Computed properties of BaRh2AsP (I4mm)

The starting structure is that of BaRh2As2 (I4/mmm), with half of the As replaced by P in one ordered arrangement.

GPAW relaxed the cell in PBEsol, with GPAW's PBE PAW data sets, plane waves to 500 eV, Gaussian smearing of 0.1 eV. A copy was also relaxed with the machine-learned potential PET-MAD-S 1.6.

Computing times, on virtual CPUs of a shared server
Method | k-points | One run
PBEsol (GPAW) | 10×10×10 | 3.7 min on 2 CPUs
PET-MAD-S 1.6 | n/a | under 1 s on 1 CPU
One run is the wall time to compute the 5-atom cell from scratch, at fixed geometry with those k-points, plus any analysis of its bands, orbitals and charges, which differs between methods.

The density of states is a broadened average over interpolated bands, and can be 20% or more from the value at the Fermi level itself. The formation energy's elemental references include orthorhombic P.

Property | Method and value
Formation energy (eV/atom) | PBEsol gives −0.908, PET-MAD-S 1.6 gives −1.037
Volume per atom (Å³) | PBEsol gives 20.13, PET-MAD-S 1.6 gives 20.72
Bulk modulus (GPa) | PET-MAD-S 1.6 gives 75
Density of states at E_F (states/eV per atom) | PBEsol gives 0.63

It has no band gap in PBEsol, and the states at the Fermi level are mainly Rh d.

At 0 K, PET-MAD-S 1.6 finds no imaginary vibration in a supercell of 20 atoms.

data_BaRh2AsP
_symmetry_space_group_name_H-M 'I4mm'
_symmetry_Int_Tables_number 107
_cell_length_a 3.974
_cell_length_b 3.974
_cell_length_c 12.747
_cell_angle_alpha 90
_cell_angle_beta 90
_cell_angle_gamma 90
loop_
_atom_site_label
_atom_site_fract_x
_atom_site_fract_y
_atom_site_fract_z
P1 0 0 0.3513
As1 0 0 0.6415
Rh1 0 0.5 0.2562
Ba1 0 0 0.9949